Relaxed structures: HfZr4N5

The amount of B in HfZr4N5 was varied, by putting it in place of one N atom (site 3 of 3) in cells of 40 and 10 atoms. In each cell the atoms and the lattice relaxed.

B substituting for N (site 3 of 3) in HfZr4N5 (R-3m), 5% B, relaxed in PBEsol (VASP):
{"group": "R3m", "cell": {"a": 6.438, "c": 39.538}, "sites": [["B", "3a", 0, 0, 0.6996], ["Hf", "3a", 0, 0, 0], ["Hf", "9b", 0.0009, 0.5004, 0.9997], ["N", "3a", 0, 0, 0.1011], ["N", "3a", 0, 0, 0.3002], ["N", "3a", 0, 0, 0.5002], ["N", "3a", 0, 0, 0.9001], ["N", "9b", 0.0005, 0.5002, 0.9001], ["N", "9b", 0.0015, 0.5008, 0.1002], ["N", "9b", 0.1668, 0.3336, 0.8334], ["N", "9b", 0.1668, 0.3337, 0.0318], ["N", "9b", 0.1682, 0.3364, 0.6341], ["Zr", "3a", 0, 0, 0.2002], ["Zr", "3a", 0, 0, 0.3998], ["Zr", "3a", 0, 0, 0.6001], ["Zr", "3a", 0, 0, 0.7998], ["Zr", "9b", 0.0001, 0.5, 0.2002], ["Zr", "9b", 0.0011, 0.5006, 0.5998], ["Zr", "9b", 0.1672, 0.3344, 0.1335], ["Zr", "9b", 0.1675, 0.335, 0.7334]]}

B substituting for N (site 3 of 3) in HfZr4N5 (R-3m), 20% B, relaxed in PBEsol (VASP):
10
Lattice="1.6282 2.8201 0 -1.6282 2.8201 0 0 -1.88 13.2695" pbc="T T T"
B 0 3.76 1.301
Zr 0 1.88 2.699
N 0 0 4.086
Zr 0 3.76 5.366
N 0 1.88 6.645
Zr 0 0 7.968
N 0 3.76 9.289
Zr 0 1.88 10.563
N 0 0 11.863
Hf 0 3.76 13.203
